Relaxed structures: CdSiO3

A uniaxial stress strained CdSiO3 along [010]. Positive strain is tensile. The atoms and the rest of the lattice relaxed, so that the only stress is the imposed one.

CdSiO3 (P21/c), relaxed in PBEsol:
{"group": "P2_1/c", "cell": {"a": 6.974, "b": 7.281, "c": 15.06, "beta": 95.0}, "sites": [["Cd", "4e", 0.0111, 0.6238, 0.2486], ["Cd", "4e", 0.2495, 0.1278, 0.5996], ["Cd", "4e", 0.2528, 0.6208, 0.6019], ["O", "4e", 0.041, 0.1298, 0.8482], ["O", "4e", 0.0412, 0.624, 0.8455], ["O", "4e", 0.2244, 0.62, 0.0142], ["O", "4e", 0.2307, 0.1287, 0.0158], ["O", "4e", 0.2999, 0.6242, 0.4006], ["O", "4e", 0.3036, 0.124, 0.213], ["O", "4e", 0.3153, 0.625, 0.2044], ["O", "4e", 0.4166, 0.1975, 0.8668], ["O", "4e", 0.4169, 0.5556, 0.8661], ["Si", "4e", 0.2381, 0.6616, 0.9103], ["Si", "4e", 0.2392, 0.0894, 0.9108], ["Si", "4e", 0.4542, 0.1235, 0.3012]]}

CdSiO3 (P21/c), relaxed in r2SCAN:
{"group": "P2_1/c", "cell": {"a": 6.978, "b": 7.278, "c": 15.084, "beta": 94.84}, "sites": [["Cd", "4e", 0.0122, 0.6241, 0.2485], ["Cd", "4e", 0.2506, 0.1282, 0.5997], ["Cd", "4e", 0.2538, 0.6203, 0.6017], ["O", "4e", 0.0419, 0.1291, 0.8486], ["O", "4e", 0.0425, 0.6238, 0.8463], ["O", "4e", 0.2262, 0.6197, 0.0132], ["O", "4e", 0.231, 0.1289, 0.0145], ["O", "4e", 0.2982, 0.6244, 0.4003], ["O", "4e", 0.3048, 0.1243, 0.2136], ["O", "4e", 0.3173, 0.6254, 0.2044], ["O", "4e", 0.415, 0.1978, 0.8664], ["O", "4e", 0.4154, 0.5547, 0.8657], ["Si", "4e", 0.2385, 0.6615, 0.91], ["Si", "4e", 0.2393, 0.0891, 0.9103], ["Si", "4e", 0.4535, 0.1238, 0.3014]]}

CdSiO3 (P21/c), -2% uniaxial strain along [010], relaxed in PBEsol:
{"group": "P2_1/c", "cell": {"a": 7.023, "b": 7.136, "c": 15.182, "beta": 95.38}, "sites": [["Cd", "4e", 0.0136, 0.6249, 0.2504], ["Cd", "4e", 0.2517, 0.1288, 0.6022], ["Cd", "4e", 0.2522, 0.6229, 0.601], ["O", "4e", 0.0397, 0.1328, 0.8489], ["O", "4e", 0.0402, 0.6187, 0.8459], ["O", "4e", 0.2264, 0.6153, 0.0132], ["O", "4e", 0.2306, 0.1297, 0.0152], ["O", "4e", 0.2966, 0.6256, 0.4], ["O", "4e", 0.3028, 0.1261, 0.212], ["O", "4e", 0.318, 0.6273, 0.2049], ["O", "4e", 0.4151, 0.5553, 0.8646], ["O", "4e", 0.4154, 0.1952, 0.8663], ["Si", "4e", 0.237, 0.6567, 0.9101], ["Si", "4e", 0.2379, 0.0914, 0.9109], ["Si", "4e", 0.4527, 0.1255, 0.2999]]}

CdSiO3 (P21/c), -2% uniaxial strain along [010], relaxed in r2SCAN:
{"group": "P2_1/c", "cell": {"a": 7.019, "b": 7.133, "c": 15.213, "beta": 95.19}, "sites": [["Cd", "4e", 0.0152, 0.6251, 0.2503], ["Cd", "4e", 0.2525, 0.1291, 0.602], ["Cd", "4e", 0.2533, 0.6222, 0.6008], ["O", "4e", 0.0407, 0.1325, 0.8494], ["O", "4e", 0.0416, 0.6185, 0.8467], ["O", "4e", 0.2283, 0.6154, 0.0123], ["O", "4e", 0.2312, 0.1302, 0.0138], ["O", "4e", 0.295, 0.6255, 0.3996], ["O", "4e", 0.304, 0.1259, 0.2127], ["O", "4e", 0.3196, 0.6273, 0.205], ["O", "4e", 0.4141, 0.1958, 0.8657], ["O", "4e", 0.4141, 0.5547, 0.8642], ["Si", "4e", 0.2375, 0.6568, 0.9098], ["Si", "4e", 0.238, 0.0913, 0.9104], ["Si", "4e", 0.4523, 0.1254, 0.3]]}

CdSiO3 (P21/c), -1% uniaxial strain along [010], relaxed in PBEsol:
{"group": "P2_1/c", "cell": {"a": 7.0, "b": 7.208, "c": 15.118, "beta": 95.21}, "sites": [["Cd", "4e", 0.0122, 0.6244, 0.2495], ["Cd", "4e", 0.2507, 0.1284, 0.601], ["Cd", "4e", 0.2524, 0.6219, 0.6014], ["O", "4e", 0.0405, 0.1311, 0.8485], ["O", "4e", 0.0407, 0.6213, 0.8457], ["O", "4e", 0.2254, 0.6176, 0.0137], ["O", "4e", 0.2309, 0.1291, 0.0155], ["O", "4e", 0.2983, 0.6251, 0.4003], ["O", "4e", 0.3032, 0.1253, 0.2124], ["O", "4e", 0.3167, 0.6262, 0.2047], ["O", "4e", 0.4158, 0.5551, 0.8653], ["O", "4e", 0.4161, 0.1961, 0.8665], ["Si", "4e", 0.2375, 0.659, 0.9102], ["Si", "4e", 0.2387, 0.0902, 0.9108], ["Si", "4e", 0.4534, 0.1247, 0.3005]]}

CdSiO3 (P21/c), -1% uniaxial strain along [010], relaxed in r2SCAN:
{"group": "P2_1/c", "cell": {"a": 6.999, "b": 7.206, "c": 15.146, "beta": 95.02}, "sites": [["Cd", "4e", 0.0135, 0.6246, 0.2494], ["Cd", "4e", 0.2517, 0.1288, 0.6009], ["Cd", "4e", 0.2535, 0.6213, 0.6013], ["O", "4e", 0.0413, 0.1307, 0.849], ["O", "4e", 0.042, 0.6211, 0.8465], ["O", "4e", 0.2272, 0.6174, 0.0127], ["O", "4e", 0.2311, 0.1294, 0.0142], ["O", "4e", 0.2967, 0.6251, 0.4], ["O", "4e", 0.3045, 0.1253, 0.2131], ["O", "4e", 0.3185, 0.6264, 0.2047], ["O", "4e", 0.4145, 0.1966, 0.866], ["O", "4e", 0.4147, 0.5546, 0.8649], ["Si", "4e", 0.238, 0.6591, 0.9099], ["Si", "4e", 0.2387, 0.09, 0.9103], ["Si", "4e", 0.4529, 0.1247, 0.3007]]}

CdSiO3 (P21/c), +1% uniaxial strain along [010], relaxed in PBEsol:
{"group": "P2_1/c", "cell": {"a": 6.951, "b": 7.354, "c": 15.007, "beta": 94.85}, "sites": [["Cd", "4e", 0.0099, 0.623, 0.2479], ["Cd", "4e", 0.2478, 0.1266, 0.598], ["Cd", "4e", 0.2533, 0.6194, 0.6025], ["O", "4e", 0.0414, 0.1289, 0.8479], ["O", "4e", 0.0418, 0.6267, 0.8453], ["O", "4e", 0.2231, 0.6229, 0.0146], ["O", "4e", 0.231, 0.1286, 0.0162], ["O", "4e", 0.3012, 0.623, 0.4009], ["O", "4e", 0.3038, 0.122, 0.2137], ["O", "4e", 0.3142, 0.6233, 0.204], ["O", "4e", 0.417, 0.1991, 0.8671], ["O", "4e", 0.4179, 0.5562, 0.8672], ["Si", "4e", 0.2386, 0.6644, 0.9105], ["Si", "4e", 0.2398, 0.089, 0.9108], ["Si", "4e", 0.4548, 0.1219, 0.3021]]}

CdSiO3 (P21/c), +1% uniaxial strain along [010], relaxed in r2SCAN:
{"group": "P2_1/c", "cell": {"a": 6.957, "b": 7.351, "c": 15.026, "beta": 94.68}, "sites": [["Cd", "4e", 0.0109, 0.6234, 0.2478], ["Cd", "4e", 0.2492, 0.1273, 0.5982], ["Cd", "4e", 0.2543, 0.6191, 0.6023], ["O", "4e", 0.0424, 0.128, 0.8483], ["O", "4e", 0.0431, 0.6265, 0.8461], ["O", "4e", 0.2248, 0.6224, 0.0136], ["O", "4e", 0.231, 0.1286, 0.0149], ["O", "4e", 0.2996, 0.6233, 0.4006], ["O", "4e", 0.3051, 0.1225, 0.2143], ["O", "4e", 0.3163, 0.624, 0.204], ["O", "4e", 0.4154, 0.1992, 0.8667], ["O", "4e", 0.4163, 0.5553, 0.8666], ["Si", "4e", 0.239, 0.6642, 0.9101], ["Si", "4e", 0.2398, 0.0885, 0.9103], ["Si", "4e", 0.4541, 0.1224, 0.3022]]}

CdSiO3 (P21/c), +2% uniaxial strain along [010], relaxed in PBEsol:
{"group": "P2_1/c", "cell": {"a": 6.924, "b": 7.427, "c": 14.963, "beta": 94.67}, "sites": [["Cd", "4e", 0.0089, 0.6221, 0.2472], ["Cd", "4e", 0.2454, 0.1248, 0.5958], ["Cd", "4e", 0.2541, 0.6176, 0.6032], ["O", "4e", 0.0419, 0.1283, 0.8476], ["O", "4e", 0.0425, 0.6299, 0.8452], ["O", "4e", 0.2213, 0.6265, 0.0149], ["O", "4e", 0.2312, 0.1289, 0.0165], ["O", "4e", 0.3027, 0.6213, 0.4012], ["O", "4e", 0.3041, 0.1187, 0.2147], ["O", "4e", 0.3128, 0.6211, 0.2035], ["O", "4e", 0.4175, 0.2011, 0.8675], ["O", "4e", 0.4194, 0.5574, 0.8686], ["Si", "4e", 0.2393, 0.6678, 0.9106], ["Si", "4e", 0.2404, 0.0891, 0.9108], ["Si", "4e", 0.4555, 0.1197, 0.3031]]}

CdSiO3 (P21/c), +2% uniaxial strain along [010], relaxed in r2SCAN:
{"group": "P2_1/c", "cell": {"a": 6.932, "b": 7.424, "c": 14.978, "beta": 94.51}, "sites": [["Cd", "4e", 0.0099, 0.6224, 0.247], ["Cd", "4e", 0.2468, 0.1255, 0.5962], ["Cd", "4e", 0.255, 0.6173, 0.603], ["O", "4e", 0.0429, 0.1274, 0.848], ["O", "4e", 0.0438, 0.6298, 0.8458], ["O", "4e", 0.2229, 0.626, 0.014], ["O", "4e", 0.2311, 0.1288, 0.0153], ["O", "4e", 0.3011, 0.6216, 0.4009], ["O", "4e", 0.3054, 0.1194, 0.2153], ["O", "4e", 0.315, 0.6217, 0.2035], ["O", "4e", 0.4158, 0.2014, 0.8671], ["O", "4e", 0.4177, 0.5564, 0.868], ["Si", "4e", 0.2396, 0.6676, 0.9103], ["Si", "4e", 0.2404, 0.0886, 0.9103], ["Si", "4e", 0.4548, 0.1202, 0.3032]]}

CdSiO3 (P21/c), +2% uniaxial strain along [010], other dimensions held, relaxed in PBEsol:
{"group": "P2_1/c", "cell": {"a": 6.974, "b": 7.427, "c": 15.06, "beta": 95.0}, "sites": [["Cd", "4e", 0.0107, 0.6201, 0.2472], ["Cd", "4e", 0.2425, 0.1221, 0.5946], ["Cd", "4e", 0.2547, 0.6164, 0.6042], ["O", "4e", 0.0414, 0.1316, 0.8482], ["O", "4e", 0.0423, 0.6315, 0.8452], ["O", "4e", 0.2199, 0.6301, 0.0143], ["O", "4e", 0.2333, 0.1302, 0.0164], ["O", "4e", 0.2999, 0.6187, 0.4001], ["O", "4e", 0.3029, 0.1141, 0.2163], ["O", "4e", 0.3151, 0.6176, 0.2019], ["O", "4e", 0.4161, 0.2035, 0.8678], ["O", "4e", 0.4186, 0.5597, 0.87], ["Si", "4e", 0.2386, 0.6703, 0.9105], ["Si", "4e", 0.2399, 0.092, 0.9109], ["Si", "4e", 0.4541, 0.1165, 0.3043]]}

CdSiO3 (P21/c), +2% uniaxial strain along [010], other dimensions held, relaxed in r2SCAN:
{"group": "P2_1/c", "cell": {"a": 6.977, "b": 7.424, "c": 15.084, "beta": 94.84}, "sites": [["Cd", "4e", 0.0117, 0.6214, 0.2472], ["Cd", "4e", 0.2453, 0.1242, 0.5956], ["Cd", "4e", 0.2551, 0.617, 0.6035], ["O", "4e", 0.0425, 0.1296, 0.8486], ["O", "4e", 0.0434, 0.63, 0.8459], ["O", "4e", 0.2228, 0.6276, 0.0133], ["O", "4e", 0.2331, 0.1291, 0.0151], ["O", "4e", 0.2983, 0.6205, 0.3998], ["O", "4e", 0.3042, 0.1173, 0.2164], ["O", "4e", 0.3173, 0.6204, 0.2021], ["O", "4e", 0.4144, 0.2024, 0.8675], ["O", "4e", 0.4166, 0.5576, 0.8687], ["Si", "4e", 0.239, 0.6684, 0.9101], ["Si", "4e", 0.24, 0.0901, 0.9104], ["Si", "4e", 0.4533, 0.1188, 0.3041]]}
